Relaxed structures: Mg2Rh2Zn

One point defect at a time was put into Mg2Rh2Zn: Zn vacancy; Mg-on-Zn antisite; Mg interstitial. The perfect cell has 40 atoms. Its lattice was held, and the atoms relaxed.

A neutral Zn vacancy in Mg2Rh2Zn (P4/mbm), 40-atom cell, relaxed in r2SCAN:
{"group": "I4/m", "cell": {"a": 9.175, "c": 15.237}, "sites": [["Mg", "16i", 0.0879, 0.2431, 0.1276], ["Mg", "16i", 0.0891, 0.2559, 0.3775], ["Rh", "8h", 0.0965, 0.7583, 0], ["Rh", "8h", 0.1151, 0.7468, 0.5], ["Rh", "16i", 0.1074, 0.7499, 0.2524], ["Zn", "2b", 0, 0, 0.5], ["Zn", "4c", 0, 0.5, 0], ["Zn", "4d", 0, 0.5, 0.25], ["Zn", "4e", 0, 0, 0.2554]]}

A neutral Zn vacancy in Mg2Rh2Zn (P4/mbm), 40-atom cell, relaxed in PBEsol:
{"group": "I4/m", "cell": {"a": 9.13, "c": 15.289}, "sites": [["Mg", "16i", 0.0877, 0.2416, 0.1291], ["Mg", "16i", 0.0891, 0.2587, 0.3787], ["Rh", "8h", 0.0913, 0.7655, 0], ["Rh", "8h", 0.1195, 0.7458, 0.5], ["Rh", "16i", 0.108, 0.7499, 0.2536], ["Zn", "2b", 0, 0, 0.5], ["Zn", "4c", 0, 0.5, 0], ["Zn", "4d", 0, 0.5, 0.25], ["Zn", "4e", 0, 0, 0.2589]]}

A neutral Mg-on-Zn antisite in Mg2Rh2Zn (P4/mbm), 40-atom cell, relaxed in r2SCAN:
{"group": "I4/m", "cell": {"a": 9.175, "c": 15.237}, "sites": [["Mg", "2a", 0, 0, 0], ["Mg", "16i", 0.0871, 0.2476, 0.3737], ["Mg", "16i", 0.0886, 0.2553, 0.1245], ["Rh", "8h", 0.1055, 0.7505, 0.5], ["Rh", "8h", 0.1115, 0.7448, 0], ["Rh", "16i", 0.1075, 0.7503, 0.2486], ["Zn", "2b", 0, 0, 0.5], ["Zn", "4c", 0, 0.5, 0], ["Zn", "4d", 0, 0.5, 0.25], ["Zn", "4e", 0, 0, 0.2466]]}

A neutral Mg-on-Zn antisite in Mg2Rh2Zn (P4/mbm), 40-atom cell, relaxed in PBEsol:
{"group": "I4/m", "cell": {"a": 9.13, "c": 15.289}, "sites": [["Mg", "2a", 0, 0, 0], ["Mg", "16i", 0.0868, 0.2473, 0.3736], ["Mg", "16i", 0.0881, 0.2557, 0.1244], ["Rh", "8h", 0.1055, 0.7505, 0.5], ["Rh", "8h", 0.1127, 0.7444, 0], ["Rh", "16i", 0.1081, 0.7503, 0.2485], ["Zn", "2b", 0, 0, 0.5], ["Zn", "4c", 0, 0.5, 0], ["Zn", "4d", 0, 0.5, 0.25], ["Zn", "4e", 0, 0, 0.2461]]}

A neutral Mg interstitial in Mg2Rh2Zn (P4/mbm), 40-atom cell, relaxed in r2SCAN:
{"group": "I4/m", "cell": {"a": 9.175, "c": 15.237}, "sites": [["Mg", "2b", 0, 0, 0.5], ["Mg", "8h", 0.0887, 0.7529, 0], ["Mg", "8h", 0.0943, 0.712, 0.5], ["Mg", "16i", 0.0909, 0.7386, 0.2491], ["Rh", "16i", 0.1034, 0.2393, 0.379], ["Rh", "16i", 0.1072, 0.2475, 0.1272], ["Zn", "4e", 0, 0, 0.1289], ["Zn", "4e", 0, 0, 0.331], ["Zn", "8g", 0, 0.5, 0.1274]]}

A neutral Mg interstitial in Mg2Rh2Zn (P4/mbm), 40-atom cell, relaxed in PBEsol:
{"group": "I4/m", "cell": {"a": 9.13, "c": 15.289}, "sites": [["Mg", "2b", 0, 0, 0.5], ["Mg", "8h", 0.0885, 0.7533, 0], ["Mg", "8h", 0.0934, 0.7108, 0.5], ["Mg", "16i", 0.0905, 0.7383, 0.249], ["Rh", "16i", 0.1038, 0.2388, 0.3791], ["Rh", "16i", 0.108, 0.2474, 0.1272], ["Zn", "4e", 0, 0, 0.1289], ["Zn", "4e", 0, 0, 0.3305], ["Zn", "8g", 0, 0.5, 0.1275]]}
